Relaxed structures from a DFT study of Si on O's site in PbTiO3 (P4mm)

They can include metastable forms and reference structures, such as a clean host or a free molecule. Learned potentials proposed many of the starting structures, and made any amorphous part.

A periodic cell (O68Pb23SiTi23, charge -1, atomic moments summing to 0.6 μB), relaxed in r2SCAN:
115
Lattice="-11.5269 3.8423 0 0 -11.5269 4.4826 -3.8423 7.6846 8.9651" pbc="T T T"
O -9.6 3.834 1.516
O -3.835 -1.919 1.661
O -9.605 0.025 1.675
O -5.757 0.018 1.664
O -1.917 0.002 1.659
O -11.525 1.935 1.68
O -7.673 1.936 1.662
O -3.832 1.931 1.675
Ti -9.613 -1.896 2.101
Ti -5.754 -1.908 2.076
Ti -1.919 -1.916 2.109
Ti -5.75 1.933 2.116
Ti -1.898 1.934 2.057
Ti -9.599 1.954 2.09
O -5.71 -5.777 3.838
O -5.745 -1.891 3.843
O -1.799 1.925 3.829
O -9.609 -5.754 3.864
O -1.951 -5.738 3.871
O -9.604 -1.87 3.859
O -1.942 -1.927 3.871
O -5.748 1.917 3.878
O -9.596 2.019 3.853
Si -9.616 5.752 3.984
Pb -7.615 -7.742 4.479
Pb -11.592 -3.754 4.478
Pb -7.613 -3.756 4.465
Pb -3.845 -7.671 4.558
Pb -3.828 -3.82 4.551
Pb -11.523 0.045 4.592
Pb -7.687 0.034 4.583
Pb -3.834 0.009 4.582
Pb -7.662 3.845 4.596
Pb -3.849 3.833 4.604
Pb -11.574 3.862 4.588
O -11.578 -5.737 5.922
O -7.629 -5.743 5.912
O -9.604 -3.798 5.971
O -5.761 -7.679 6.136
O -1.926 -7.658 6.133
Ti -9.605 -5.75 6.112
O -3.857 -5.746 6.143
O -5.765 -3.82 6.123
O -1.938 -3.831 6.148
O -11.543 -1.904 6.128
O -7.672 -1.905 6.128
O -3.84 -1.92 6.146
O -9.608 -0.003 6.145
O -5.745 0.002 6.142
O -11.533 1.889 6.239
O -7.684 1.883 6.229
O -3.847 1.917 6.155
O -13.484 3.844 6.231
O -5.737 3.838 6.206
O -13.484 7.671 6.189
O -9.615 7.698 6.346
O -9.603 3.808 6.376
O -11.578 5.755 6.412
O -7.646 5.762 6.399
Ti -5.793 -5.751 6.54
Ti -1.94 -5.746 6.599
Ti -9.608 -1.931 6.557
Ti -5.752 -1.911 6.602
Ti -5.763 1.915 6.638
Ti -1.925 -1.918 6.65
Ti -9.61 1.918 6.689
Ti -13.461 5.762 6.706
Ti -9.618 5.751 6.709
Ti -5.771 5.753 6.686
O -5.893 -5.76 8.311
O -9.616 -2.01 8.316
O -13.473 -1.908 8.36
O -5.745 -1.91 8.36
O -13.478 1.895 8.409
O -5.745 1.899 8.395
O -13.472 9.579 8.367
O -9.61 1.862 8.454
O -5.708 5.748 8.451
O -13.52 5.776 8.47
O -9.607 5.766 8.523
Pb -7.655 -3.888 9.049
Pb -7.702 3.858 9.043
Pb -3.912 7.636 8.972
Pb -7.71 7.682 9.041
Pb -11.568 -3.867 9.061
Pb -3.859 -3.858 9.076
Pb -11.527 -0.028 9.072
Pb -7.691 -0.028 9.06
Pb -3.853 -0.007 9.072
Pb -3.841 3.844 9.066
Pb -11.521 3.854 9.063
Pb -11.513 7.676 9.052
O -3.849 -5.769 10.627
O -3.851 -1.916 10.643
O -13.472 -0.004 10.636
O -9.606 -0.017 10.626
O -5.766 0.002 10.644
O -11.534 1.906 10.634
O -7.681 1.914 10.602
O -13.448 3.845 10.646
O -9.609 3.837 10.636
O -5.77 3.845 10.637
O -11.532 5.772 10.639
O -5.736 -3.853 10.697
O -11.533 -1.898 10.695
O -7.693 -1.903 10.671
O -3.855 1.925 10.659
Ti -9.596 1.906 11.046
Ti -13.455 -1.933 11.096
Ti -9.601 -1.947 11.133
Ti -5.786 -1.925 11.095
Ti -13.455 1.923 11.065
Ti -5.776 1.935 11.073
O -5.813 -1.91 12.848
O -9.588 -1.892 12.903

A periodic cell (O68Pb23SiTi23, charge +1, atomic moments summing to 0.6 μB), relaxed in r2SCAN:
115
Lattice="-11.5269 3.8423 0 0 -11.5269 4.4826 -3.8423 7.6846 8.9651" pbc="T T T"
O -9.598 3.837 1.534
O -3.83 -1.909 1.71
O -9.608 0.026 1.695
O -5.762 0.03 1.73
O -1.912 0.004 1.691
O -11.529 1.936 1.697
O -7.679 1.939 1.66
O -3.84 1.942 1.744
Ti -9.611 -1.889 2.133
Ti -5.75 -1.901 2.12
Ti -1.894 1.927 2.112
Ti -9.602 1.96 2.111
Ti -1.918 -1.912 2.154
Ti -5.772 1.952 2.151
O -9.607 -5.758 3.882
O -5.718 -5.763 3.886
O -1.939 -5.737 3.905
O -9.607 -1.866 3.89
O -5.745 -1.9 3.891
O -1.921 -1.895 3.92
O -1.811 1.931 3.875
O -9.587 2.014 3.873
O -5.862 2.027 3.92
Si -9.613 5.748 3.95
Pb -7.589 -7.763 4.492
Pb -11.615 -3.732 4.492
Pb -7.577 -3.728 4.478
Pb -3.84 -7.67 4.601
Pb -3.82 -3.844 4.601
Pb -11.524 0.023 4.614
Pb -7.707 0.02 4.581
Pb -3.838 -0.011 4.61
Pb -3.849 3.833 4.58
Pb -11.601 3.788 4.667
Pb -7.648 3.777 4.709
O -7.661 -5.75 5.997
O -11.544 -5.74 6.013
Ti -9.601 -5.749 5.985
O -9.605 -3.805 5.998
O -5.768 -7.673 6.142
O -1.911 -7.669 6.149
O -11.535 -1.903 6.139
O -7.672 -1.908 6.147
O -13.427 7.671 6.145
O -3.842 -5.757 6.213
O -5.764 -3.825 6.152
O -1.93 -3.845 6.221
O -3.843 -1.91 6.182
O -9.6 0.006 6.174
O -5.76 0.012 6.172
O -11.538 1.909 6.246
O -7.689 1.937 6.176
O -3.847 1.951 6.178
O -13.482 3.84 6.231
O -5.792 3.842 6.157
O -9.608 3.816 6.395
O -11.554 5.75 6.385
O -7.665 5.772 6.365
O -9.597 7.698 6.358
Ti -5.789 -5.751 6.588
Ti -1.914 -5.779 6.646
Ti -9.603 -1.939 6.578
Ti -5.762 -1.915 6.625
Ti -5.748 1.906 6.643
Ti -1.94 -1.94 6.69
Ti -9.619 1.913 6.705
Ti -13.452 5.756 6.697
Ti -5.78 5.761 6.672
Ti -9.609 5.755 6.754
O -5.871 -5.771 8.349
O -9.615 -2.006 8.339
O -13.359 -2.02 8.412
O -5.769 -1.941 8.385
O -13.475 1.905 8.446
O -5.758 1.911 8.397
O -5.724 5.749 8.434
O -13.471 9.58 8.363
O -9.598 1.856 8.463
O -13.507 5.782 8.456
O -9.6 5.775 8.553
Pb -3.94 7.602 8.993
Pb -7.627 -3.802 9.12
Pb -3.857 -3.843 9.088
Pb -11.499 -0.01 9.078
Pb -7.687 -0.001 9.088
Pb -3.847 0.011 9.089
Pb -3.842 3.842 9.092
Pb -11.509 3.867 9.091
Pb -7.697 3.865 9.086
Pb -11.519 7.675 9.087
Pb -7.714 7.697 9.099
Pb -11.577 -3.807 9.191
O -3.848 -5.797 10.642
O -13.452 -0.011 10.646
O -7.681 1.911 10.643
O -5.735 -3.849 10.684
O -11.52 -1.948 10.652
O -7.678 -1.915 10.676
O -3.841 -1.93 10.651
O -9.609 -0.02 10.665
O -5.757 0.002 10.675
O -11.529 1.911 10.658
O -3.853 1.927 10.677
O -13.452 3.847 10.665
O -9.605 3.841 10.677
O -5.77 3.852 10.676
O -11.53 5.772 10.677
Ti -13.469 -1.916 11.096
Ti -5.758 -1.907 11.126
Ti -13.441 1.932 11.068
Ti -9.593 1.916 11.093
Ti -5.774 1.941 11.106
Ti -9.582 -1.939 11.155
O -9.585 -1.891 12.919
O -5.788 -1.914 12.877

A periodic cell (O68Pb23SiTi23, charge +3, atomic moments summing to 0.8 μB), relaxed in r2SCAN:
115
Lattice="-11.5269 3.8423 0 0 -11.5269 4.4826 -3.8423 7.6846 8.9651" pbc="T T T"
O -9.648 3.704 1.54
O -1.965 -0.033 1.626
O -11.57 1.878 1.628
O -3.857 -1.938 1.702
O -9.62 -0.051 1.687
O -5.77 -0.006 1.706
O -7.708 1.897 1.66
O -3.902 1.942 1.678
Ti -5.766 -1.926 2.145
Ti -9.645 1.828 2.102
Ti -2.009 1.907 2.093
Ti -9.606 -1.958 2.175
Ti -1.947 -1.945 2.154
Ti -5.81 1.914 2.152
O -1.894 -5.789 3.937
O -9.515 -5.681 3.877
O -5.829 -5.743 3.94
O -9.6 -1.983 3.94
O -5.788 -1.958 3.916
O -1.893 -1.908 3.915
O -9.643 1.906 3.861
O -5.816 1.923 3.911
O -1.945 1.894 3.853
O -1.927 -9.526 3.976
Pb -7.555 -7.879 4.466
Pb -11.705 -3.655 4.508
Pb -7.571 -3.727 4.497
Pb -3.876 -7.656 4.6
Pb -3.827 -3.827 4.624
Pb -11.523 0.044 4.608
Pb -7.692 0.01 4.587
Pb -3.844 -0.008 4.587
Pb -11.551 3.829 4.572
Pb -7.687 3.779 4.572
Pb -3.83 3.807 4.562
Ti -9.934 -6.086 5.695
O -11.656 -5.786 6.058
O -7.692 1.929 6.144
O -13.422 3.846 6.14
O -5.787 3.818 6.133
O -9.585 3.883 6.147
O -11.486 5.79 6.136
O -13.434 7.674 6.109
O -5.833 -7.656 6.182
O -1.949 -7.664 6.177
O -3.844 -5.75 6.224
O -5.772 -3.84 6.19
O -1.897 -3.836 6.21
O -11.508 -1.955 6.209
O -7.688 -1.915 6.185
O -3.834 -1.915 6.188
O -9.618 0.023 6.199
O -5.771 -0.004 6.17
O -3.843 1.919 6.17
O -11.523 1.959 6.161
O -7.678 5.798 6.15
O -7.764 -5.671 6.388
O -9.525 -3.899 6.376
Ti -5.761 -1.913 6.641
Ti -1.922 -1.913 6.649
Ti -5.764 1.894 6.62
Ti -9.606 1.956 6.629
Ti -5.787 5.694 6.56
Ti -13.439 5.758 6.591
Ti -5.719 -5.751 6.675
Ti -1.915 -5.752 6.671
Ti -9.593 -1.851 6.664
Ti -9.591 5.785 6.662
Si -8.86 -4.991 7.475
O -5.776 5.698 8.344
O -13.442 5.765 8.347
O -13.449 9.541 8.346
O -5.728 -5.738 8.43
O -13.44 -1.924 8.428
O -9.571 -1.86 8.418
O -5.751 -1.9 8.404
O -13.449 1.935 8.411
O -9.594 1.942 8.383
O -5.774 1.912 8.382
O -9.603 5.764 8.42
Pb -4.133 7.372 8.839
Pb -11.557 -3.823 9.073
Pb -3.821 -3.839 9.092
Pb -11.503 0.015 9.063
Pb -3.844 0.011 9.06
Pb -7.688 0.051 9.095
Pb -3.854 3.749 9.051
Pb -7.702 3.831 9.085
Pb -11.518 3.851 9.058
Pb -11.558 7.624 9.059
Pb -7.766 7.673 9.077
Pb -7.477 -3.624 9.307
O -11.522 -1.932 10.638
O -11.528 1.931 10.63
O -13.442 3.839 10.623
O -3.851 -5.773 10.661
O -9.552 -3.819 10.671
O -7.661 -1.854 10.747
O -3.82 -1.895 10.695
O -13.444 0.01 10.661
O -9.632 0.011 10.687
O -5.739 0.022 10.694
O -7.698 1.912 10.699
O -3.848 1.908 10.681
O -9.619 3.838 10.676
O -5.787 3.824 10.677
O -11.534 5.75 10.679
O -5.71 -3.815 10.773
Ti -13.427 1.93 11.035
Ti -13.457 -1.936 11.074
Ti -9.622 -1.908 11.098
Ti -9.62 1.936 11.14
Ti -5.776 1.938 11.124
Ti -5.711 -1.847 11.192
O -9.683 -1.886 12.874

A periodic cell (O68Pb23SiTi23, charge +6), relaxed in r2SCAN:
115
Lattice="-11.5269 3.8423 0 0 -11.5269 4.4826 -3.8423 7.6846 8.9651" pbc="T T T"
O -11.555 1.934 1.641
O -3.846 -1.924 1.7
O -9.611 -0.013 1.68
O -5.774 0.005 1.696
O -1.922 0.012 1.662
O -3.818 1.95 1.675
O -7.686 2.013 1.773
O -9.576 3.891 1.846
Ti -5.784 -1.905 2.114
Ti -1.932 -1.895 2.129
Ti -9.687 1.883 2.093
Ti -5.68 1.869 2.127
Ti -1.878 1.945 2.098
Ti -9.613 -1.922 2.161
Pb -7.687 3.875 3.318
O -5.788 -5.789 3.946
O -1.891 -5.759 3.913
O -9.583 -1.866 3.924
O -5.816 -1.891 3.888
O -1.873 -1.829 3.9
O -9.659 1.884 3.85
O -5.741 1.93 3.884
O -1.904 1.937 3.863
O -9.571 -5.794 4.021
Pb -7.509 -7.831 4.355
Pb -11.63 -3.684 4.498
Pb -7.553 -3.666 4.453
Pb -7.707 0.019 4.495
Pb -3.84 0 4.544
Pb -11.651 3.8 4.507
Pb -3.781 3.845 4.484
Pb -3.792 -7.659 4.57
Pb -3.788 -3.803 4.568
Pb -11.534 0.027 4.555
Ti -9.618 -5.716 5.895
O -1.893 -7.655 6.142
O -3.806 -5.735 6.147
O -9.587 -3.851 6.149
O -5.767 -3.802 6.105
O -7.678 -1.913 6.118
O -13.479 3.87 6.126
Si -7.702 3.857 6.113
O -13.387 7.665 6.132
O -5.831 -7.665 6.238
O -11.492 -5.76 6.158
O -1.908 -3.799 6.198
O -11.505 -1.887 6.156
O -3.863 -1.879 6.188
O -9.553 0.036 6.192
O -5.83 0.035 6.197
O -11.532 2.029 6.183
O -3.856 2.012 6.193
O -7.706 2.176 6.234
O -9.388 3.871 6.214
O -6.017 3.857 6.195
O -7.709 5.542 6.224
O -11.484 5.694 6.2
O -3.843 5.676 6.192
O -7.721 -5.792 6.34
Ti -5.687 -5.672 6.567
Ti -1.887 -5.733 6.619
Ti -9.581 -1.937 6.596
Ti -5.777 -1.905 6.615
Ti -5.672 1.847 6.648
Ti -13.438 5.765 6.627
Ti -5.668 5.857 6.608
Ti -1.962 -1.894 6.653
Ti -9.719 1.844 6.66
Ti -9.706 5.861 6.76
O -5.698 -5.706 8.325
O -13.413 -1.985 8.386
O -9.559 -1.955 8.358
O -5.832 -1.994 8.381
O -13.475 1.932 8.415
O -9.685 1.881 8.411
O -5.715 1.891 8.401
O -13.446 5.752 8.383
O -5.716 5.84 8.367
O -13.411 9.601 8.4
O -9.673 5.798 8.509
Pb -11.58 -3.771 9.036
Pb -3.79 -3.815 9.04
Pb -7.611 -3.719 8.972
Pb -3.861 3.793 9.045
Pb -3.964 7.592 8.992
Pb -11.513 0 9.084
Pb -7.69 0.021 9.072
Pb -3.832 -0.003 9.103
Pb -11.549 3.82 9.096
Pb -11.572 7.659 9.083
Pb -7.676 7.7 9.051
Pb -7.7 3.829 9.228
O -5.821 -3.856 10.644
O -7.679 -1.929 10.619
O -9.535 -3.886 10.688
O -11.498 -1.958 10.652
O -3.836 -1.968 10.7
O -13.454 -0.019 10.695
O -9.615 -0.01 10.695
O -5.764 -0.001 10.691
O -11.561 1.896 10.716
O -7.694 1.928 10.678
O -3.844 1.917 10.679
O -13.469 3.799 10.729
O -9.612 3.829 10.691
O -5.779 3.85 10.666
O -11.548 5.747 10.687
Ti -13.418 -1.937 11.121
Ti -9.57 -1.926 11.094
Ti -5.76 -1.891 11.119
Ti -13.449 1.91 11.127
Ti -9.615 1.911 11.146
Ti -5.755 1.928 11.107
O -9.619 -1.887 12.867
O -5.777 -1.917 12.877

A periodic cell (O68Pb23SiTi23, charge +5, atomic moments summing to 0.7 μB), relaxed in r2SCAN:
115
Lattice="-11.5269 3.8423 0 0 -11.5269 4.4826 -3.8423 7.6846 8.9651" pbc="T T T"
O -1.939 0.005 1.647
O -7.707 1.952 1.609
O -9.615 3.891 1.649
O -3.851 -1.925 1.708
O -9.611 0.018 1.691
O -5.788 0.017 1.688
O -11.532 1.942 1.662
O -3.858 1.94 1.658
Ti -9.614 -1.887 2.129
Ti -5.766 -1.887 2.115
Ti -1.917 -1.897 2.123
Ti -1.966 1.928 2.119
Ti -9.611 1.967 2.095
Ti -5.79 1.955 2.074
O -5.866 2.008 3.843
O -1.858 -5.751 3.882
O -9.595 -1.904 3.898
O -5.795 -1.895 3.887
O -1.899 -1.868 3.895
O -1.946 1.921 3.878
O -9.539 1.982 3.869
O -9.652 -5.764 3.965
O -5.753 -5.736 4.024
Pb -7.658 -7.884 4.415
Pb -3.722 -7.828 4.445
Pb -11.656 -3.649 4.44
Pb -7.617 -3.611 4.405
Pb -3.675 -3.651 4.469
Pb -11.482 0.05 4.588
Pb -7.686 -0.011 4.573
Pb -3.843 0.034 4.59
Pb -11.588 3.824 4.61
Pb -3.88 3.814 4.558
Pb -7.752 3.516 4.75
Ti -9.795 -5.759 5.827
O -5.758 -7.677 5.99
Ti -5.526 -5.742 6.035
O -5.74 -3.824 6.026
O -1.911 -7.673 6.118
O -11.574 -5.762 6.126
O -3.749 -5.75 6.099
O -9.607 -3.879 6.142
O -11.494 -1.922 6.144
O -7.676 -1.934 6.119
O -5.823 3.82 6.146
O -13.449 7.678 6.12
O -7.734 -5.76 6.204
O -1.888 -3.82 6.175
O -3.824 -1.904 6.176
O -9.616 -0.005 6.218
O -5.767 0.006 6.198
O -7.7 1.888 6.215
O -3.845 1.939 6.182
O -11.527 1.957 6.19
O -9.578 3.835 6.198
O -13.437 3.851 6.161
O -11.489 5.767 6.172
O -7.711 5.759 6.189
Ti -1.838 -5.751 6.619
Ti -9.576 -1.957 6.609
Ti -5.755 -1.926 6.6
Ti -5.833 5.737 6.623
Ti -13.428 5.765 6.622
Ti -1.927 -1.916 6.671
Ti -9.667 1.881 6.705
Ti -5.716 1.893 6.678
Ti -9.596 5.754 6.71
Si -7.541 -5.786 7.811
O -5.939 -5.777 8.034
O -13.488 9.604 8.335
O -9.539 -1.984 8.38
O -5.833 -1.987 8.364
O -13.399 -1.947 8.376
O -13.447 1.911 8.434
O -5.752 1.909 8.433
O -13.447 5.761 8.381
O -5.781 5.761 8.39
O -9.65 1.9 8.458
O -9.612 5.749 8.469
Pb -4.023 7.517 8.929
Pb -3.867 -3.852 9.042
Pb -11.596 -3.829 9.065
Pb -11.541 0.01 9.078
Pb -3.827 0.017 9.063
Pb -7.69 0.068 9.078
Pb -11.524 3.847 9.093
Pb -7.699 3.848 9.102
Pb -3.832 3.825 9.062
Pb -11.562 7.649 9.051
Pb -7.73 7.666 9.066
Pb -7.745 -3.54 9.218
O -3.904 -5.774 10.61
O -9.581 -3.851 10.647
O -5.812 -3.852 10.614
O -3.834 -1.954 10.643
O -11.55 -1.938 10.643
O -13.471 0.007 10.639
O -3.842 1.914 10.646
O -7.706 -1.886 10.659
O -9.635 0.013 10.726
O -5.763 -0.004 10.664
O -11.548 1.907 10.74
O -7.715 1.916 10.707
O -13.469 3.816 10.679
O -9.629 3.82 10.715
O -5.772 3.856 10.67
O -11.543 5.749 10.668
Ti -13.51 -1.928 11.055
Ti -9.678 -1.903 11.107
Ti -5.711 -1.91 11.082
Ti -13.443 1.926 11.071
Ti -5.756 1.949 11.079
Ti -9.6 1.937 11.167
O -5.76 -1.917 12.84
O -9.669 -1.93 12.867

A periodic cell (O35Pb12SiTi12, charge +6), relaxed in r2SCAN:
60
Lattice="7.6846 -3.8423 4.4826 3.8423 7.6846 -4.4826 -3.8423 7.6846 4.4826" pbc="T T T"
O 3.869 5.721 -2.752
Ti 5.845 5.814 -2.432
Pb 3.938 3.966 -0.957
O 5.774 5.726 -0.664
O 2.04 5.831 -0.584
O 1.925 1.903 -0.462
O 1.96 9.542 -0.543
Pb 3.782 7.629 0.009
Pb 7.616 3.869 0.074
Pb 7.695 7.612 0.145
Pb -0.026 7.682 0.1
Pb 0.07 11.497 0.051
Pb 3.833 11.512 0.092
Ti 1.832 1.832 1.392
O 2.018 0.049 1.719
O 5.701 -0.014 1.727
O 9.656 3.861 1.675
O 2.021 7.625 1.677
O 3.897 9.609 1.678
O 1.882 11.486 1.742
O 0.056 1.99 1.758
O 7.66 1.962 1.799
O 3.831 2.143 1.839
O 2.168 3.822 1.83
O -0.004 5.686 1.753
O 7.648 5.691 1.798
O 0 9.543 1.832
Si 3.854 3.823 1.902
O 5.535 3.822 1.905
O 3.864 5.505 1.876
O 5.682 7.65 1.855
Ti 9.578 1.982 2.129
Ti 2.014 9.546 2.127
Ti 5.831 1.791 2.221
Ti 9.62 5.736 2.177
Ti 1.822 5.816 2.181
Ti 5.851 5.853 2.342
Ti 5.717 9.565 2.308
O 5.699 -1.9 3.943
O 1.866 5.837 3.943
O 1.988 9.563 3.888
O 5.79 1.781 3.985
O -1.902 5.689 3.963
O 5.823 5.782 4.113
O 5.731 9.615 4.078
Pb 0.151 7.567 4.425
Pb 7.513 0.082 4.486
Pb 7.503 11.376 4.455
Pb 3.842 7.646 4.599
Pb 3.853 3.818 4.849
O 0.028 5.697 6.116
O 5.71 -0.041 6.187
O 5.721 3.797 6.228
O 3.843 5.737 6.221
O 3.783 1.88 6.26
O 1.96 3.797 6.268
O 5.812 7.656 6.362
Ti 5.769 5.737 6.605
Ti 5.731 1.85 6.681
Ti 1.892 5.729 6.662

A periodic cell (O68Pb23SiTi23, charge +6), relaxed in r2SCAN:
115
Lattice="-11.5269 3.8423 0 0 -11.5269 4.4826 -3.8423 7.6846 8.9651" pbc="T T T"
O -1.897 0.033 1.613
O -7.676 1.929 1.615
O -11.506 1.972 1.626
O -3.8 -1.898 1.665
O -9.6 0.019 1.655
O -5.766 0.025 1.665
O -3.862 1.948 1.668
O -9.534 3.911 1.691
Ti -9.651 -1.862 2.113
Ti -5.671 -1.852 2.055
Ti -1.889 -1.9 2.118
Ti -9.592 1.937 2.081
Ti -5.774 1.911 2.134
Ti -1.942 1.94 2.087
Pb -7.562 -3.697 3.519
O -5.757 -1.953 3.829
O -9.561 1.885 3.841
O -1.945 1.896 3.844
O -5.732 -5.743 3.864
O -1.926 -5.745 3.874
O -9.605 -1.898 3.875
O -1.874 -1.902 3.885
O -5.827 1.91 3.897
O -9.603 -5.75 3.987
Pb -7.546 -7.857 4.404
Pb -11.722 -3.675 4.412
Pb -3.834 -7.691 4.52
Pb -3.769 -3.835 4.509
Pb -11.514 0.075 4.542
Pb -7.698 0.071 4.508
Pb -3.804 0.026 4.56
Pb -11.573 3.81 4.603
Pb -7.648 3.788 4.576
Pb -3.817 3.798 4.584
Ti -9.715 -5.843 5.844
O -1.964 -7.646 6.109
O -11.493 -5.65 6.148
O -7.683 1.942 6.138
O -13.438 3.816 6.147
O -7.709 5.79 6.134
O -5.815 -7.671 6.152
O -3.859 -5.666 6.194
O -1.869 -3.84 6.168
O -11.522 -1.978 6.162
O -3.84 -1.993 6.206
O -9.544 0.001 6.205
O -5.834 -0.024 6.203
O -11.494 1.933 6.162
O -3.847 1.878 6.191
O -5.783 3.828 6.166
O -9.585 3.874 6.192
O -11.506 5.747 6.196
O -13.439 7.66 6.168
O -7.709 -5.534 6.322
O -9.386 -3.856 6.32
O -6.012 -3.847 6.337
O -7.693 -2.164 6.348
Si -7.702 -3.851 6.416
Ti -1.924 -5.75 6.63
Ti -5.76 1.922 6.637
Ti -13.441 5.746 6.644
Ti -5.755 5.729 6.559
Ti -5.667 -5.869 6.667
Ti -9.72 -1.811 6.668
Ti -5.651 -1.821 6.694
Ti -13.416 1.902 6.653
Ti -9.582 1.965 6.65
Ti -9.624 5.747 6.721
O -5.734 5.784 8.333
O -5.687 -5.856 8.42
O -13.419 -1.955 8.388
O -9.714 -1.849 8.421
O -5.678 -1.844 8.448
O -13.424 1.93 8.414
O -9.6 1.95 8.407
O -5.771 1.929 8.396
O -13.434 5.737 8.404
O -13.416 9.617 8.371
O -9.615 5.751 8.482
Pb -4.029 7.514 8.877
Pb -3.838 -3.865 9.042
Pb -7.675 0.011 9.023
Pb -11.524 3.847 8.983
Pb -7.644 3.848 9.031
Pb -3.836 3.835 9.024
Pb -11.55 7.68 9.03
Pb -7.68 7.742 9.017
Pb -11.594 -3.821 9.063
Pb -11.528 0.009 9.058
Pb -3.82 0.032 9.058
Pb -7.648 -3.828 9.258
O -9.587 -3.881 10.604
O -5.772 -3.842 10.601
O -7.684 -1.957 10.597
O -11.536 -1.944 10.629
O -9.6 -0.013 10.649
O -7.671 1.948 10.618
O -3.851 1.919 10.646
O -5.738 3.873 10.643
O -3.838 -5.758 10.666
O -3.818 -1.923 10.682
O -13.442 0.012 10.675
O -5.766 0.019 10.667
O -11.543 1.952 10.745
O -13.415 3.822 10.741
O -9.659 3.846 10.708
O -11.53 5.708 10.721
Ti -9.629 -1.93 11.033
Ti -13.455 -1.932 11.092
Ti -5.74 -1.867 11.06
Ti -13.471 1.89 11.075
Ti -9.554 1.885 11.068
Ti -5.772 1.96 11.059
O -9.65 -1.891 12.806
O -5.776 -1.873 12.827

A periodic cell (O35Pb12SiTi12, charge +6), relaxed in HSE06:
60
Lattice="7.6846 -3.8423 4.4826 3.8423 7.6846 -4.4826 -3.8423 7.6846 4.4826" pbc="T T T"
O 3.781 5.784 -2.834
Ti 5.677 5.786 -2.425
Ti 2.019 9.571 -2.311
O 5.692 5.765 -0.699
O 1.924 5.872 -0.609
O 1.982 9.573 -0.587
O 1.907 1.98 -0.432
Pb 7.639 3.945 0.039
Pb 3.916 4.066 -0.045
Pb 11.378 3.776 0.07
Pb 3.704 7.703 0.067
Pb -0.007 7.764 0.113
Pb 3.743 11.575 0.134
Pb -0.055 11.498 0.293
Ti 1.888 2.056 1.428
O 1.941 3.898 1.647
O 7.648 1.939 1.721
O -0.004 2.038 1.72
O 5.775 3.95 1.665
O 9.533 3.917 1.701
O -0.064 5.744 1.732
O 3.829 5.881 1.678
O 1.85 7.708 1.7
Si 7.657 7.74 1.719
O 1.883 11.519 1.658
O 5.651 0.038 1.803
O 1.929 0.099 1.827
O 3.774 1.943 1.838
O 7.65 6.064 1.803
O 5.967 7.751 1.779
O -0.086 9.624 1.761
O 3.836 9.567 1.77
Ti 9.529 1.979 2.14
Ti 5.78 2.054 2.101
Ti 1.892 5.777 2.141
Ti 5.625 5.744 2.207
Ti 1.899 9.6 2.195
Ti -1.859 5.908 2.266
Ti 5.618 9.719 2.308
Pb 3.76 0.09 3.336
O 5.762 2.011 3.831
O 5.749 -1.896 3.883
O 5.601 5.696 3.932
O 1.894 5.795 3.875
O 1.892 9.641 3.918
O -1.827 5.814 3.994
O 5.657 9.717 4.032
Pb 7.482 0.227 4.446
Pb 0.17 7.606 4.42
Pb 3.896 3.937 4.589
Pb 3.827 7.724 4.636
O 5.503 0.064 6.228
O 1.947 3.815 6.241
O -0.013 5.823 6.244
O 3.843 5.8 6.21
O 3.806 1.731 6.338
O 5.649 3.879 6.293
O 5.734 7.687 6.263
Ti 1.963 5.733 6.65
Ti 5.723 5.82 6.706

A periodic cell (O35Pb12SiTi12, charge +5, net moment 1 μB), relaxed in HSE06:
60
Lattice="7.6846 -3.8423 4.4826 3.8423 7.6846 -4.4826 -3.8423 7.6846 4.4826" pbc="T T T"
O 3.846 5.745 -2.801
Ti 5.753 5.848 -2.382
O 1.975 5.83 -0.619
O 5.805 5.842 -0.645
O 1.915 9.569 -0.596
O 1.883 1.956 -0.465
Pb 7.756 3.98 -0.019
Pb 3.861 4.079 -0.046
Pb -0.017 7.708 0.185
Pb 3.735 7.7 0.188
Pb 0.056 11.467 0.175
Pb 3.781 11.484 0.198
Pb 7.534 7.47 0.384
Ti 1.705 1.953 1.373
O 5.736 -0.001 1.544
O 1.874 0.062 1.65
Ti 5.98 1.936 1.591
O -0.08 1.978 1.62
O 1.881 3.823 1.625
O 5.747 3.845 1.556
O 3.755 1.936 1.737
O 7.731 1.9 1.68
O 9.595 3.855 1.659
O 7.63 5.736 1.714
O -0.082 5.768 1.697
O 3.807 5.754 1.664
O 1.897 7.693 1.743
O 5.744 7.661 1.8
O -0.026 9.566 1.824
O 3.829 9.585 1.818
O 1.913 11.482 1.752
Ti 9.657 1.944 2.135
Ti 1.863 5.698 2.125
Ti 5.663 5.675 2.196
Ti 9.577 5.734 2.171
Ti -1.876 9.64 2.205
Ti 1.949 9.598 2.267
Ti 5.747 9.579 2.298
Si 3.944 1.923 3.334
O 5.547 1.909 3.552
O 5.589 -1.77 3.875
O 5.633 5.632 3.927
O 1.904 5.683 3.855
O -1.927 5.705 3.97
O 5.765 9.59 4.02
O 1.936 9.603 4.05
Pb 0.057 7.483 4.427
Pb 7.412 0.18 4.498
Pb 3.971 7.554 4.507
Pb 7.543 11.367 4.501
Pb 3.759 4.041 4.913
O -0.031 5.763 6.1
O 5.658 0.018 6.163
O 3.814 5.786 6.221
O 5.755 7.637 6.232
O 3.786 1.938 6.301
O 1.892 3.848 6.275
O 5.678 3.864 6.262
Ti 1.832 5.846 6.633
Ti 5.696 1.911 6.727
